Relaxed structures from a DFT study of interstitial Cl in AlSb (F-43m)

They can include metastable forms and reference structures, such as a clean host or a free molecule. Learned potentials proposed many of the starting structures, and made any amorphous part.

A periodic cell (Al27ClSb27, charge -1), relaxed in r2SCAN+rVV10:
55
Lattice="9.2372 0 -9.2372 0 9.2372 -9.2372 9.2372 9.2372 0" pbc="T T T"
Sb 13.861 13.855 -17.049
Sb 10.78 10.779 -16.932
Sb 16.931 16.932 -16.932
Al 15.359 12.361 -15.356
Al 12.391 15.334 -15.322
Sb 13.858 10.677 -13.854
Sb 10.662 13.856 -13.852
Cl 13.853 13.862 -13.855
Sb 17.05 13.856 -13.861
Sb 13.855 17.073 -13.858
Sb 10.771 7.708 -13.846
Sb 7.711 10.771 -13.843
Al 12.361 12.367 -12.358
Al 15.318 15.331 -12.392
Al 12.316 6.159 -12.314
Al 9.231 9.225 -12.275
Al 6.162 12.313 -12.313
Sb 10.771 4.629 -10.769
Sb 7.654 7.652 -10.821
Sb 13.848 7.707 -10.769
Sb 4.633 10.772 -10.765
Sb 10.796 10.791 -10.798
Sb 16.932 10.78 -10.779
Sb 7.71 13.843 -10.764
Sb 10.781 16.931 -10.782
Sb 13.852 13.856 -10.658
Al 6.166 3.069 -9.204
Al 3.07 6.165 -9.198
Al 9.237 6.201 -9.24
Al 6.2 9.224 -9.244
Al 12.275 9.225 -9.233
Al 9.238 12.27 -9.238
Al 9.239 18.469 -9.238
Sb 7.706 4.631 -7.706
Sb 4.628 7.709 -7.703
Sb 10.816 7.655 -7.66
Sb 7.681 10.788 -7.679
Sb 13.84 10.771 -7.712
Sb 10.764 13.844 -7.711
Al 6.169 0.045 -6.171
Al 9.206 3.07 -6.166
Al 0.038 6.164 -6.167
Al 6.16 6.158 -6.16
Al 3.074 9.21 -6.162
Al 9.244 9.223 -6.198
Al 12.314 12.315 -6.162
Sb 4.619 4.618 -4.618
Sb 7.703 7.708 -4.628
Sb 10.765 10.772 -4.634
Al 3.068 0.045 -3.069
Al 0.033 3.069 -3.072
Al 9.199 6.163 -3.07
Al 6.165 9.207 -3.073
Al 3.073 3.069 -0.03
Al 6.168 6.161 -0.037

A periodic cell (Al27ClSb27, charge +1), relaxed in r2SCAN+rVV10:
55
Lattice="9.2372 0 -9.2372 0 9.2372 -9.2372 9.2372 9.2372 0" pbc="T T T"
Sb 13.83 13.82 -16.893
Sb 16.804 16.769 -16.915
Sb 10.112 10.515 -16.267
Al 18.423 15.328 -15.361
Al 12.2 9.171 -15.171
Sb 7.858 10.632 -14.021
Sb 13.805 10.785 -13.802
Sb 16.886 13.806 -13.814
Sb 13.833 16.918 -13.828
Sb 10.747 7.52 -13.738
Sb 10.814 13.988 -13.715
Al 9.27 9.16 -12.262
Al 15.36 9.234 -12.274
Al 12.299 12.325 -12.25
Al 15.373 15.379 -12.291
Sb 4.922 10.795 -11.092
Sb 10.735 4.58 -10.757
Sb 7.671 7.68 -10.75
Sb 13.83 7.661 -10.759
Sb 10.761 10.762 -10.756
Sb 7.738 13.86 -10.798
Sb 16.887 10.788 -10.723
Sb 13.806 13.906 -10.725
Sb 10.755 17.063 -10.661
Al 6.096 15.296 -9.264
Al 3.033 6.204 -9.18
Al 9.247 6.181 -9.221
Al 12.306 9.219 -9.228
Al 6.146 9.272 -9.246
Al 9.231 12.309 -9.225
Al 15.34 12.331 -9.217
Al 18.263 9.176 -9.12
Cl 2.725 10.621 -8.903
Sb 7.571 4.752 -7.733
Sb 10.758 7.714 -7.677
Sb 4.508 7.836 -7.672
Sb 7.685 10.778 -7.689
Sb 13.834 10.768 -7.69
Sb 10.758 13.851 -7.679
Al 12.298 6.179 -6.16
Al 6.07 6.297 -6.167
Al 15.333 9.166 -6.194
Al 12.304 12.309 -6.154
Al 9.156 3.49 -6.069
Al 9.214 9.247 -6.135
Al 6.132 12.269 -6.135
Sb 4.647 4.623 -4.668
Sb 7.672 7.731 -4.587
Sb 10.768 10.779 -4.608
Al 6.409 3.151 -3.33
Al 3.08 0.027 -3.069
Al 9.21 12.271 -3.06
Al 3.106 6.053 -3.027
Al 9.244 6.293 -2.979
Al 3.487 3.303 -0.409

A periodic cell (Al27ClSb27, atomic moments summing to 0.4 μB), relaxed in r2SCAN+rVV10:
55
Lattice="9.2372 0 -9.2372 0 9.2372 -9.2372 9.2372 9.2372 0" pbc="T T T"
Al 15.308 15.313 -18.462
Al 18.324 18.346 -18.379
Sb 13.815 13.824 -16.867
Sb 16.794 16.783 -16.9
Sb 10.014 10.192 -16.124
Al 15.375 12.27 -15.364
Al 18.436 15.357 -15.352
Al 15.368 18.447 -15.391
Al 12.271 9.102 -15.26
Sb 7.756 10.772 -13.939
Sb 13.812 10.748 -13.831
Sb 16.898 13.815 -13.813
Sb 10.786 13.938 -13.779
Sb 13.838 16.945 -13.824
Sb 10.755 7.562 -13.737
Al 9.233 9.219 -12.323
Al 15.373 9.234 -12.277
Al 12.295 12.311 -12.299
Al 18.451 12.274 -12.285
Al 15.375 15.389 -12.294
Al 12.305 6.088 -12.241
Sb 4.887 10.842 -11.038
Sb 7.682 7.713 -10.777
Sb 10.749 10.775 -10.773
Sb 7.725 13.907 -10.765
Sb 13.824 13.863 -10.76
Sb 10.718 4.603 -10.74
Sb 13.827 7.684 -10.747
Sb 16.923 10.752 -10.713
Sb 10.783 17.023 -10.72
Al 6.163 9.295 -9.265
Al 3.062 6.182 -9.222
Al 9.226 6.208 -9.221
Al 12.3 9.251 -9.226
Al 9.239 12.334 -9.233
Al 15.37 12.321 -9.224
Cl 2.623 10.641 -8.874
Sb 7.619 4.719 -7.729
Sb 10.765 7.727 -7.675
Sb 4.588 7.784 -7.732
Sb 7.7 10.797 -7.694
Sb 13.844 10.782 -7.679
Sb 10.764 13.877 -7.684
Al 3.077 3.101 -6.156
Al 9.207 3.316 -6.153
Al 6.114 6.265 -6.182
Al 12.295 6.19 -6.136
Al 9.224 9.263 -6.135
Sb 4.612 4.683 -4.653
Sb 7.684 7.729 -4.598
Sb 10.781 10.8 -4.61
Al 6.33 3.225 -3.262
Al 3.097 0.057 -3.056
Al 9.255 6.255 -3.023
Al 3.425 3.286 -0.35

A periodic cell (Al64ClSb64, atomic moments summing to 0.5 μB), relaxed in r2SCAN+rVV10:
129
Lattice="-12.3163 0 12.3163 0 12.3163 12.3163 -12.3163 12.3163 0" pbc="T T T"
Sb -11.542 13.239 2.319
Al -9.285 12.174 3.228
Sb -4.608 4.633 4.591
Sb -7.68 7.715 4.579
Sb -13.871 13.857 4.623
Sb -10.785 10.61 4.746
Al -9.22 3.082 6.144
Al -3.055 3.114 6.125
Al -6.139 6.191 6.109
Al -12.313 12.287 6.145
Al -9.213 9.126 6.229
Al -6.169 12.307 6.16
Al -9.242 15.386 6.159
Sb -7.672 4.654 7.644
Sb -16.836 13.816 7.588
Sb -10.789 7.637 7.724
Sb -4.609 7.705 7.685
Sb -13.854 10.761 7.691
Sb -7.701 10.754 7.698
Sb -10.782 13.841 7.683
Sb -13.836 16.948 7.681
Al -5.936 3.174 9.014
Al -9.19 0.048 9.24
Al -9.227 6.147 9.227
Al -3.036 6.188 9.217
Al -12.312 9.225 9.225
Al -6.156 9.227 9.236
Al -15.379 12.305 9.227
Al -9.237 12.307 9.225
Al -12.309 15.394 9.219
Al -6.162 15.39 9.236
Al -3.072 12.309 9.26
Sb -19.712 13.926 10.479
Sb -10.785 4.639 10.752
Sb -13.855 7.696 10.765
Sb -7.695 7.683 10.774
Sb -16.929 10.777 10.765
Sb -10.775 10.77 10.763
Sb -4.62 10.756 10.78
Sb -7.695 13.843 10.77
Sb -13.846 13.855 10.759
Sb -10.772 16.934 10.761
Sb -16.885 16.969 10.751
Sb -13.827 20.027 10.764
Al -8.844 3.3 11.916
Al -18.476 6.169 12.311
Al -12.303 6.184 12.313
Al -15.389 9.242 12.304
Al -9.232 9.236 12.305
Al -21.555 9.258 12.315
Al -12.311 12.315 12.303
Al -6.155 12.305 12.314
Al -18.464 12.365 12.265
Al -15.38 15.398 12.296
Al -9.232 15.393 12.302
Al -3.087 15.389 12.317
Al -18.476 18.451 12.308
Al -12.306 18.473 12.308
Al -15.477 21.439 12.296
Al -12.47 24.483 12.386
Cl -21.99 13.755 12.643
Sb -13.888 4.673 13.824
Sb -16.951 7.732 13.844
Sb -20.032 10.84 13.832
Sb -13.854 10.785 13.846
Sb -16.919 13.86 13.838
Sb -10.77 13.854 13.843
Sb -13.847 16.932 13.845
Sb -7.693 16.934 13.842
Sb -10.77 20.017 13.845
Sb -10.775 7.718 13.854
Sb -7.693 10.766 13.852
Sb -4.613 13.842 13.856
Sb -19.997 16.936 13.871
Sb -16.973 19.946 13.869
Sb -13.995 22.919 13.872
Al -15.409 6.205 15.383
Al -9.238 6.179 15.383
Al -18.488 9.292 15.36
Al -12.316 9.257 15.395
Al -15.387 12.325 15.391
Al -9.231 12.316 15.385
Al -18.48 15.352 15.39
Al -12.307 15.393 15.386
Al -6.148 15.397 15.381
Al -15.408 18.43 15.402
Al -9.23 18.476 15.382
Al -18.471 21.539 15.39
Al -12.337 21.5 15.416
Al -15.4 24.6 15.392
Al -12.385 3.236 15.455
Sb -13.856 7.722 16.934
Sb -16.934 10.793 16.926
Sb -10.769 10.787 16.935
Sb -20.042 13.836 16.932
Sb -13.844 13.86 16.934
Sb -7.688 13.857 16.92
Sb -16.952 16.895 16.942
Sb -10.766 16.934 16.924
Sb -20.006 20.007 16.934
Sb -16.939 23.072 16.936
Sb -23.069 16.986 16.963
Sb -13.871 19.958 16.951
Al -12.308 6.202 18.487
Al -9.231 9.236 18.466
Al -15.393 9.261 18.474
Al -12.306 12.323 18.479
Al -6.163 12.301 18.456
Al -15.402 15.37 18.485
Al -12.324 18.428 18.488
Al -18.477 18.456 18.474
Al -15.395 21.531 18.473
Sb -13.848 10.791 20.02
Sb -16.941 13.833 20.029
Sb -10.756 13.863 20.009
Sb -20.023 16.929 20.016
Sb -13.861 16.895 20.038
Sb -23.087 20.045 20.03
Sb -16.937 19.997 20.013
Sb -20.02 23.092 20.009
Al -18.471 21.554 21.542
Al -12.287 9.284 21.572
Al -12.307 15.357 21.57
Al -21.55 18.484 21.552
Al -15.397 18.46 21.554
Sb -13.844 13.837 23.136
Sb -16.944 16.932 23.095
Sb -20.016 20.03 23.092
Sb -23.081 23.152 23.117

A periodic cell (Al64ClSb64, charge -1), relaxed in r2SCAN+rVV10:
129
Lattice="-12.3163 0 12.3163 0 12.3163 12.3163 -12.3163 12.3163 0" pbc="T T T"
Al -6.15 6.147 0.044
Al -9.253 9.248 0.048
Al -6.16 3.082 3.078
Al -12.316 9.238 3.079
Al -6.16 9.238 3.08
Sb -4.614 4.624 4.615
Sb -7.703 7.699 4.623
Sb -10.778 10.786 4.619
Sb -13.857 13.858 4.615
Al -6.145 0.051 6.144
Al -0.046 6.146 6.149
Al -15.348 9.246 6.143
Al -9.246 15.353 6.148
Al -12.316 6.158 6.157
Al -6.156 6.16 6.158
Al -9.239 9.244 6.161
Al -3.081 9.238 6.159
Al -12.319 12.322 6.163
Al -6.157 12.316 6.158
Al -15.393 15.396 6.16
Sb -7.7 4.624 7.698
Sb -10.776 7.702 7.701
Sb -4.62 7.699 7.705
Sb -13.848 10.791 7.701
Sb -7.698 10.781 7.706
Sb -16.92 13.868 7.702
Sb -10.792 13.851 7.704
Sb -13.864 16.92 7.705
Al -6.159 3.079 9.238
Al -15.351 6.145 9.245
Al -9.241 6.157 9.242
Al -12.319 9.24 9.241
Al -6.156 9.241 9.245
Al -9.243 12.32 9.244
Al -6.148 15.353 9.246
Al -15.394 18.471 9.243
Al -9.251 0.051 9.25
Al -0.048 9.248 9.251
Al -15.411 12.3 9.251
Al -12.311 15.4 9.258
Sb -16.968 10.746 10.743
Sb -10.782 4.619 10.783
Sb -13.85 7.702 10.791
Sb -7.693 7.692 10.779
Sb -10.78 10.777 10.784
Sb -4.616 10.785 10.783
Sb -13.86 13.845 10.772
Sb -20.01 13.867 10.793
Sb -7.703 13.851 10.792
Sb -16.93 16.927 10.781
Sb -10.76 16.952 10.76
Sb -13.865 20.009 10.795
Al -12.32 6.164 12.32
Al -9.236 9.235 12.318
Al -15.411 9.254 12.301
Al -18.459 12.3 12.301
Al -12.324 12.314 12.324
Al -6.162 12.322 12.32
Al -21.551 15.395 12.319
Al -15.391 15.381 12.319
Al -9.258 15.4 12.312
Al -18.468 18.467 12.32
Al -12.31 18.454 12.31
Al -15.393 21.553 12.319
Sb -10.791 7.703 13.85
Sb -7.701 10.791 13.847
Sb -20.007 16.918 13.849
Sb -16.916 20.007 13.847
Sb -13.856 4.618 13.858
Sb -16.923 7.705 13.863
Sb -20.011 10.792 13.864
Sb -13.857 10.763 13.856
Sb -16.938 13.846 13.851
Sb -10.774 13.845 13.86
Sb -23.097 13.859 13.857
Sb -4.615 13.86 13.858
Sb -13.855 16.927 13.854
Sb -7.705 16.92 13.864
Sb -10.795 20.01 13.865
Sb -13.855 23.099 13.857
Al -6.143 9.246 15.347
Al -9.246 6.145 15.35
Al -15.393 6.166 15.392
Al -12.302 9.255 15.41
Al -21.549 12.321 15.394
Al -15.389 12.315 15.387
Al -9.252 12.3 15.41
Al -24.627 15.403 15.403
Al -18.453 15.398 15.4
Al -12.319 15.383 15.391
Al -15.399 18.453 15.4
Al -9.242 18.472 15.394
Al -15.402 24.627 15.402
Sb -20.008 20.012 16.804
Sb -13.864 7.706 16.922
Sb -16.932 10.78 16.932
Sb -20.007 13.85 16.921
Sb -13.851 13.845 16.937
Sb -7.703 13.869 16.919
Sb -23.086 16.942 16.942
Sb -16.949 16.95 16.95
Sb -10.784 16.931 16.93
Sb -13.845 20.008 16.916
Sb -16.94 23.088 16.94
Sb -10.743 10.745 16.969
Al -12.302 12.3 18.459
Al -15.399 15.398 18.454
Al -9.24 15.397 18.472
Al -18.516 18.519 18.515
Al -21.486 21.49 18.541
Sb -13.866 10.792 20.011
Sb -16.92 13.85 20.008
Sb -10.793 13.868 20.008
Sb -20.014 16.815 20.013
Sb -13.848 16.919 20.007
Sb -23.225 20.013 20.018
Cl -20.016 20.027 20.016
Sb -16.805 20.013 20.008
Sb -20.015 23.236 20.013
Al -21.51 18.524 21.509
Al -18.543 21.491 21.485
Al -15.394 12.321 21.552
Al -12.319 15.395 21.551
Sb -13.857 13.859 23.097
Sb -16.942 16.943 23.086
Sb -23.089 23.09 23.088
Sb -20.02 20.014 23.224
Al -15.402 15.404 24.627
Al -24.627 24.629 24.627

A periodic cell (Al64ClSb64, charge +1), relaxed in r2SCAN+rVV10:
129
Lattice="-12.3163 0 12.3163 0 12.3163 12.3163 -12.3163 12.3163 0" pbc="T T T"
Al -9.253 9.26 0.016
Sb -11.419 13.489 2.181
Al -9.312 12.182 3.295
Sb -13.779 13.76 4.543
Sb -4.58 4.615 4.572
Sb -7.664 7.692 4.58
Sb -10.809 10.591 4.751
Al -9.214 3.077 6.141
Al -2.976 3.096 6.055
Al -6.112 6.17 6.111
Al -9.189 9.123 6.22
Al -12.292 12.255 6.199
Al -6.168 12.319 6.163
Al -9.235 15.397 6.185
Sb -16.785 13.824 7.547
Sb -7.658 4.641 7.64
Sb -10.783 7.641 7.711
Sb -4.598 7.702 7.677
Sb -13.865 10.741 7.709
Sb -7.693 10.757 7.694
Sb -10.77 13.84 7.699
Sb -13.809 16.93 7.66
Al -5.92 3.163 8.999
Al -9.203 0.037 9.233
Al -9.207 6.151 9.211
Al -3.032 6.17 9.192
Al -18.468 9.235 9.235
Al -12.298 9.217 9.232
Al -6.143 9.229 9.224
Al -15.38 12.309 9.233
Al -9.226 12.299 9.236
Al -3.082 12.319 9.248
Al -12.3 15.392 9.231
Al -6.166 15.402 9.246
Sb -19.713 13.901 10.477
Sb -10.776 4.64 10.739
Sb -16.876 16.956 10.738
Sb -13.818 20.008 10.744
Sb -13.849 7.693 10.767
Sb -7.682 7.686 10.762
Sb -16.933 10.779 10.771
Sb -10.77 10.765 10.769
Sb -4.614 10.757 10.774
Sb -7.694 13.845 10.773
Sb -13.841 13.85 10.762
Sb -10.764 16.931 10.769
Al -8.82 3.329 11.898
Al -18.485 6.183 12.321
Al -12.286 6.189 12.309
Al -15.381 9.249 12.302
Al -9.218 9.234 12.299
Al -12.303 12.315 12.307
Al -6.156 12.299 12.306
Al -18.47 12.354 12.282
Al -15.377 15.393 12.294
Al -9.228 15.39 12.309
Al -3.106 15.398 12.313
Al -18.45 18.464 12.286
Al -12.308 18.463 12.306
Al -15.458 21.438 12.269
Al -0.218 12.179 12.392
Cl -21.943 13.752 12.695
Sb -13.921 4.71 13.81
Sb -16.969 7.763 13.839
Sb -13.852 10.79 13.846
Sb -4.619 13.839 13.85
Sb -16.921 13.857 13.835
Sb -10.764 13.85 13.845
Sb -13.846 16.922 13.844
Sb -7.689 16.931 13.845
Sb -10.771 19.997 13.85
Sb -10.77 7.724 13.852
Sb -7.688 10.765 13.85
Sb -20.073 10.86 13.857
Sb -19.978 16.954 13.856
Sb -16.95 19.956 13.862
Sb -13.989 22.905 13.889
Al -15.428 6.246 15.383
Al -9.229 6.188 15.369
Al -18.504 9.308 15.375
Al -12.312 9.266 15.393
Al -15.388 12.327 15.391
Al -9.226 12.314 15.384
Al -3.119 12.256 15.372
Al -18.474 15.361 15.378
Al -12.304 15.388 15.384
Al -6.15 15.392 15.38
Al -15.407 18.421 15.396
Al -9.227 18.464 15.389
Al -18.47 21.533 15.378
Al -12.34 21.464 15.42
Al -12.412 3.367 15.489
Sb -13.851 7.734 16.933
Sb -16.938 10.802 16.93
Sb -10.765 10.789 16.933
Sb -7.681 13.85 16.921
Sb -20.043 13.859 16.938
Sb -13.849 13.865 16.93
Sb -16.956 16.899 16.942
Sb -10.764 16.922 16.925
Sb -20.003 20.008 16.93
Sb -16.946 23.057 16.944
Sb -23.049 17.024 16.999
Sb -13.88 19.943 16.959
Al -12.303 6.244 18.509
Al -9.222 9.248 18.463
Al -15.393 9.269 18.473
Al -12.311 12.327 18.469
Al -6.154 12.307 18.46
Al -15.402 15.375 18.482
Al -12.317 18.421 18.486
Al -18.478 18.46 18.474
Al -15.398 21.52 18.477
Sb -13.85 10.802 20.018
Sb -16.948 13.854 20.029
Sb -10.755 13.858 20.002
Sb -20.023 16.948 20.031
Sb -13.862 16.9 20.036
Sb -16.94 19.994 20.019
Sb -23.075 20.078 20.05
Sb -20.006 23.094 20.015
Al -12.296 9.307 21.584
Al -12.299 15.363 21.554
Al -21.556 18.499 21.567
Al -15.393 18.463 21.558
Sb -13.858 13.86 23.123
Sb -16.951 16.95 23.101
Sb -20.023 20.045 23.104
Sb -23.095 23.175 23.152

A periodic cell (Al64ClSb64, atomic moments summing to 0.4 μB), relaxed in r2SCAN+rVV10:
129
Lattice="-12.3163 0 12.3163 0 12.3163 12.3163 -12.3163 12.3163 0" pbc="T T T"
Sb -11.535 13.239 2.317
Al -0.081 3.221 3.153
Al -9.284 12.176 3.231
Sb -4.608 4.63 4.593
Sb -7.684 7.718 4.577
Sb -13.881 13.857 4.636
Sb -10.792 10.618 4.747
Al -9.217 3.085 6.144
Al -3.059 3.111 6.131
Al -6.138 6.196 6.106
Al -9.214 9.134 6.228
Al -12.323 12.291 6.153
Al -6.17 12.311 6.159
Al -9.242 15.386 6.16
Sb -7.666 4.656 7.641
Sb -16.837 13.816 7.593
Sb -10.789 7.638 7.723
Sb -4.606 7.708 7.681
Sb -13.857 10.753 7.695
Sb -7.698 10.755 7.698
Sb -10.783 13.84 7.685
Sb -13.84 16.943 7.685
Al -5.937 3.176 9.014
Al -9.22 6.146 9.225
Al -3.036 6.193 9.215
Al -12.309 9.225 9.229
Al -6.152 9.23 9.232
Al -15.381 12.304 9.228
Al -9.236 12.307 9.225
Al -21.505 12.366 9.242
Al -12.308 15.394 9.221
Al -6.165 15.388 9.238
Al -12.3 3.046 9.255
Al -3.072 12.314 9.26
Sb -19.711 13.929 10.477
Sb -16.883 16.969 10.747
Sb -10.776 4.643 10.753
Sb -13.852 7.692 10.764
Sb -7.69 7.684 10.77
Sb -16.933 10.776 10.766
Sb -10.774 10.77 10.765
Sb -4.621 10.758 10.778
Sb -7.698 13.839 10.771
Sb -13.848 13.855 10.759
Sb -10.773 16.932 10.766
Sb -13.825 20.03 10.764
Al -8.845 3.292 11.918
Al -18.479 6.169 12.312
Al -12.3 6.18 12.314
Al -15.39 9.24 12.301
Al -9.226 9.238 12.302
Al -21.557 9.258 12.316
Al -12.31 12.318 12.302
Al -6.154 12.306 12.313
Al -18.466 12.37 12.262
Al -15.38 15.402 12.296
Al -9.231 15.393 12.303
Al -3.089 15.388 12.319
Al -18.474 18.451 12.301
Al -12.307 18.476 12.307
Al -15.476 21.446 12.295
Al -12.473 24.485 12.387
Cl -21.995 13.752 12.649
Sb -13.883 4.666 13.827
Sb -16.95 7.728 13.844
Sb -20.035 10.845 13.828
Sb -13.854 10.785 13.841
Sb -16.918 13.86 13.835
Sb -10.769 13.854 13.842
Sb -13.844 16.931 13.845
Sb -7.694 16.932 13.845
Sb -10.773 20.016 13.847
Sb -10.773 7.72 13.852
Sb -7.691 10.767 13.852
Sb -4.614 13.838 13.858
Sb -19.996 16.94 13.863
Sb -16.97 19.946 13.868
Sb -13.998 22.925 13.879
Al -15.408 6.2 15.384
Al -9.238 6.174 15.378
Al -18.49 9.294 15.356
Al -12.316 9.258 15.394
Al -15.388 12.324 15.39
Al -9.229 12.318 15.383
Al -18.48 15.357 15.383
Al -12.306 15.393 15.385
Al -6.148 15.396 15.382
Al -15.407 18.429 15.402
Al -9.231 18.477 15.382
Al -18.474 21.536 15.389
Al -12.338 21.501 15.417
Al -15.402 24.606 15.401
Sb -13.854 7.718 16.932
Sb -16.937 10.793 16.926
Sb -10.766 10.786 16.932
Sb -20.039 13.839 16.929
Sb -13.842 13.857 16.931
Sb -7.686 13.856 16.921
Sb -16.951 16.893 16.942
Sb -10.764 16.931 16.923
Sb -20.007 20.001 16.932
Sb -16.944 23.07 16.935
Sb -23.071 16.979 16.959
Sb -13.872 19.958 16.952
Al -12.311 6.195 18.485
Al -9.23 9.235 18.465
Al -15.391 9.262 18.472
Al -12.304 12.324 18.478
Al -6.162 12.304 18.459
Al -15.4 15.367 18.485
Al -12.323 18.427 18.486
Al -18.476 18.455 18.475
Al -15.398 21.531 18.472
Sb -13.846 10.793 20.021
Sb -16.942 13.836 20.028
Sb -10.753 13.863 20.008
Sb -20.024 16.928 20.017
Sb -13.86 16.894 20.037
Sb -23.087 20.038 20.026
Sb -16.937 19.996 20.014
Sb -20.019 23.093 20.009
Al -18.472 21.553 21.543
Al -12.284 9.283 21.57
Al -21.552 18.483 21.554
Al -15.397 18.458 21.556
Sb -13.841 13.84 23.134
Sb -16.946 16.93 23.097
Sb -20.017 20.029 23.092
Sb -23.081 23.153 23.117

A periodic cell (Al27ClSb27, charge +1), relaxed in r2SCAN+rVV10:
55
Lattice="9.2372 0 -9.2372 0 9.2372 -9.2372 9.2372 9.2372 0" pbc="T T T"
Al 15.4 15.397 -18.458
Sb 10.937 10.679 -16.939
Sb 13.866 13.851 -16.933
Sb 16.953 16.915 -16.918
Al 9.317 12.104 -15.447
Al 15.395 12.323 -15.379
Al 15.382 18.427 -15.404
Sb 7.687 10.719 -13.873
Sb 10.648 13.866 -13.947
Sb 13.818 16.899 -13.887
Sb 10.792 7.679 -13.835
Sb 13.837 10.834 -13.813
Sb 16.949 13.847 -13.847
Al 12.163 12.32 -12.387
Al 15.378 15.382 -12.353
Al 3.099 9.224 -12.321
Al 9.211 9.178 -12.305
Al 6.216 12.291 -12.304
Al 15.324 9.499 -12.052
Sb 10.973 4.589 -10.88
Sb 13.725 13.884 -10.889
Sb 7.676 7.625 -10.766
Sb 4.687 10.72 -10.793
Sb 10.725 10.751 -10.785
Sb 7.698 13.857 -10.753
Sb 10.789 16.921 -10.793
Sb 13.853 7.74 -10.707
Sb 17.093 10.917 -10.61
Al 9.335 6.028 -9.425
Al 15.044 12.228 -9.339
Al 3.172 12.267 -9.257
Al 0.069 9.181 -9.18
Al 6.198 9.203 -9.206
Al 12.186 9.165 -9.216
Al 9.22 12.291 -9.229
Al 12.288 15.382 -9.214
Sb 8.008 3.933 -8.319
Sb 10.653 7.607 -7.698
Sb 4.602 7.7 -7.698
Sb 13.744 10.676 -7.664
Sb 7.689 10.773 -7.67
Sb 10.758 13.838 -7.697
Cl 7.817 5.892 -6.666
Al 12.277 6.128 -6.193
Al 12.298 12.325 -6.157
Al 0.018 6.144 -6.139
Al 3.139 9.193 -6.094
Al 9.193 9.223 -6.123
Al 5.926 6.595 -5.72
Sb 4.669 4.576 -4.618
Sb 10.792 10.749 -4.632
Sb 7.673 8.007 -4.287
Al 0.075 3.111 -3.107
Al 3.196 6.194 -3.123
Al 9.187 6.172 -3.066

A periodic cell (Al27ClSb27, charge +1), relaxed in r2SCAN+rVV10:
55
Lattice="9.2372 0 -9.2372 0 9.2372 -9.2372 9.2372 9.2372 0" pbc="T T T"
Al 15.387 15.439 -18.419
Al 9.204 9.218 -18.339
Al 12.371 12.406 -18.286
Sb 10.788 10.788 -16.877
Sb 13.884 13.977 -16.76
Sb 16.876 16.961 -16.821
Al 12.317 9.227 -15.36
Al 15.447 12.322 -15.332
Cl 15.259 15.956 -14.052
Sb 13.88 10.767 -13.851
Sb 10.734 13.875 -13.852
Sb 10.776 7.68 -13.837
Sb 7.643 10.78 -13.837
Sb 17.291 13.525 -13.794
Al 12.307 12.309 -12.372
Al 9.213 9.222 -12.342
Al 6.579 5.784 -12.139
Al 3.032 9.342 -11.882
Sb 13.836 13.885 -10.866
Sb 10.867 4.564 -10.75
Sb 7.7 7.705 -10.763
Sb 13.871 7.695 -10.781
Sb 17.011 10.706 -10.779
Sb 10.742 10.801 -10.836
Sb 7.673 13.904 -10.745
Sb 10.693 16.898 -10.652
Sb 4.684 10.917 -10.619
Al 15.46 12.374 -9.382
Al 9.216 6.095 -9.313
Al 12.293 9.257 -9.318
Al 9.238 12.336 -9.269
Al 3.128 6.165 -9.229
Al 6.164 9.214 -9.201
Sb 10.694 7.7 -7.862
Sb 13.858 10.895 -7.908
Sb 7.698 4.605 -7.726
Sb 4.623 7.7 -7.673
Sb 7.696 10.81 -7.72
Sb 10.771 13.887 -7.738
Al 9.185 9.178 -6.255
Al 12.37 12.36 -6.268
Al 6.043 0.203 -6.246
Al 6.168 6.138 -6.174
Al 12.124 6.261 -6.186
Al 9.201 3.069 -6.143
Al 0.006 6.126 -6.124
Sb 13.157 8.413 -4.884
Sb 10.965 10.581 -4.804
Sb 4.615 4.615 -4.64
Sb 7.696 7.69 -4.639
Al 6.16 3.128 -3.068
Al 3.1 6.148 -3.078
Al 9.213 6.172 -3.07
Al 6.177 9.223 -3.082
Al 0.304 2.8 -2.992

A periodic cell (Al27ClSb27, charge +1), relaxed in HSE06:
55
Lattice="9.2372 0 -9.2372 0 9.2372 -9.2372 9.2372 9.2372 0" pbc="T T T"
Sb 13.843 13.829 -16.897
Sb 16.814 16.773 -16.908
Sb 10.11 10.499 -16.268
Al 18.425 15.324 -15.355
Al 12.208 9.165 -15.172
Sb 7.851 10.628 -14.009
Sb 13.803 10.787 -13.799
Sb 16.887 13.8 -13.812
Sb 13.83 16.923 -13.825
Sb 10.744 7.531 -13.74
Sb 10.81 13.983 -13.726
Al 9.269 9.16 -12.256
Al 15.359 9.233 -12.278
Al 12.297 12.327 -12.251
Al 15.374 15.379 -12.294
Sb 4.916 10.796 -11.079
Sb 10.74 4.592 -10.77
Sb 13.832 7.665 -10.759
Sb 10.763 10.762 -10.754
Sb 7.737 13.863 -10.798
Sb 7.667 7.681 -10.748
Sb 16.882 10.788 -10.725
Sb 13.812 13.904 -10.727
Sb 10.757 17.056 -10.666
Al 6.104 15.306 -9.264
Al 3.031 6.197 -9.184
Al 9.248 6.183 -9.223
Al 12.305 9.216 -9.227
Al 6.148 9.275 -9.241
Al 9.234 12.312 -9.228
Al 15.338 12.329 -9.214
Al 18.257 9.166 -9.131
Cl 2.716 10.63 -8.888
Sb 7.575 4.752 -7.732
Sb 10.756 7.716 -7.673
Sb 4.51 7.827 -7.68
Sb 7.691 10.783 -7.692
Sb 13.831 10.765 -7.688
Sb 10.754 13.851 -7.677
Al 12.301 6.181 -6.162
Al 6.071 6.294 -6.166
Al 15.334 9.166 -6.192
Al 12.306 12.313 -6.155
Al 9.15 3.472 -6.069
Al 9.213 9.25 -6.135
Al 6.133 12.265 -6.136
Sb 4.646 4.625 -4.664
Sb 7.673 7.732 -4.59
Sb 10.772 10.781 -4.615
Al 6.402 3.148 -3.322
Al 3.078 0.034 -3.068
Al 9.215 12.266 -3.059
Al 3.106 6.066 -3.035
Al 9.242 6.288 -2.987
Al 3.482 3.305 -0.405
